Relaxed structures: In2AsSb

In In2AsSb, every In atom was replaced by Al or Ga. Each began in the structure of In2AsSb, and the atoms and the lattice relaxed within its symmetry.

Ga2AsSb (R3m), held on the lattice of In2AsSb, relaxed in PBEsol (VASP):
{"group": "R3m", "cell": {"a": 4.46, "c": 21.882}, "sites": [["As", "3a", 0, 0, 0.9988], ["Ga", "3a", 0, 0, 0.3704], ["Ga", "3a", 0, 0, 0.8799], ["Sb", "3a", 0, 0, 0.501]]}
